Relaxed structures: GeS

In GeS, every Ge atom was replaced by Sn or Pb. Each began in the structure of GeS, and the atoms and the lattice relaxed within its symmetry.

GeS (Imm2), unstable to distortion according to a learned potential, relaxed in rev-vdW-DF2 (VASP):
{"group": "Imm2", "cell": {"a": 3.745, "b": 11.749, "c": 4.122}, "sites": [["Ge", "4d", 0, 0.1422, 0.985], ["S", "4d", 0, 0.3454, 0.889]]}

GeS (Imm2), unstable to distortion according to a learned potential, relaxed in r2SCAN+rVV10 (VASP) (doubtful: it relaxed to a cell whose proportions differ from the given one's by over 8%):
{"group": "Imm2", "cell": {"a": 3.565, "b": 11.95, "c": 4.438}, "sites": [["Ge", "4d", 0, 0.1429, 0.0038], ["S", "4d", 0, 0.3389, 0.8702]]}

SnS (Imm2), unstable to distortion according to a learned potential, relaxed in rev-vdW-DF2 (VASP):
{"group": "Imm2", "cell": {"a": 4.087, "b": 12.679, "c": 4.117}, "sites": [["S", "4d", 0, 0.1551, 0.0773], ["Sn", "4d", 0, 0.3608, 0.0487]]}

SnS (Imm2), unstable to distortion according to a learned potential, relaxed in r2SCAN+rVV10 (VASP):
{"group": "Imm2", "cell": {"a": 4.015, "b": 12.868, "c": 4.218}, "sites": [["S", "4d", 0, 0.3394, 0.9008], ["Sn", "4d", 0, 0.1394, 0.9732]]}

PbS (I4/mmm), unstable to distortion according to a learned potential, relaxed in rev-vdW-DF2 (VASP):
{"group": "I4/mmm", "cell": {"a": 4.203, "c": 12.964}, "sites": [["Pb", "4e", 0, 0, 0.1405], ["S", "4e", 0, 0, 0.3483]]}

PbS (I4/mmm), unstable to distortion according to a learned potential, relaxed in r2SCAN+rVV10 (VASP):
{"group": "I4/mmm", "cell": {"a": 4.188, "c": 12.999}, "sites": [["Pb", "4e", 0, 0, 0.1404], ["S", "4e", 0, 0, 0.3459]]}
